Relaxed structures: WTeO6

The Te and W atoms of WTeO6 were arranged in different patterns on the sites that they share. All patterns used one cell of 24 atoms with 6 of these sites, and the atoms and the lattice relaxed.

WTeO6 (R-3), relaxed in r2SCAN (VASP):
{"group": "R-3", "cell": {"a": 5.062, "c": 13.126}, "sites": [["O", "18f", 0.0012, 0.3945, 0.2502], ["Te", "3b", 0, 0, 0.5], ["W", "3a", 0, 0, 0]]}

WTeO6 (P3), relaxed in PBEsol (VASP):
{"group": "P3", "cell": {"a": 5.092, "c": 13.154}, "sites": [["O", "3d", 0.0004, 0.6061, 0.5855], ["O", "3d", 0.0602, 0.3327, 0.7507], ["O", "3d", 0.0826, 0.7492, 0.2501], ["O", "3d", 0.3333, 0.2967, 0.9167], ["O", "3d", 0.3353, 0.0609, 0.4172], ["O", "3d", 0.3942, 0.0029, 0.0834], ["Te", "1a", 0, 0, 0.835], ["Te", "1c", "2/3", "1/3", 0.5017], ["Te", "1c", "2/3", "1/3", 0.9984], ["W", "1a", 0, 0, 0.3354], ["W", "1b", "1/3", "2/3", 0.1647], ["W", "1b", "1/3", "2/3", 0.6684]]}

WTeO6 (P-3), relaxed in PBEsol (VASP):
{"group": "P-3", "cell": {"a": 5.101, "c": 13.139}, "sites": [["O", "6g", 0.0029, 0.3955, 0.2516], ["O", "6g", 0.0356, 0.7041, 0.4175], ["O", "6g", 0.0814, 0.3347, 0.9153], ["Te", "1b", 0, 0, 0.5], ["Te", "2d", "1/3", "2/3", 0.3366], ["W", "1a", 0, 0, 0], ["W", "2d", "1/3", "2/3", 0.8297]]}
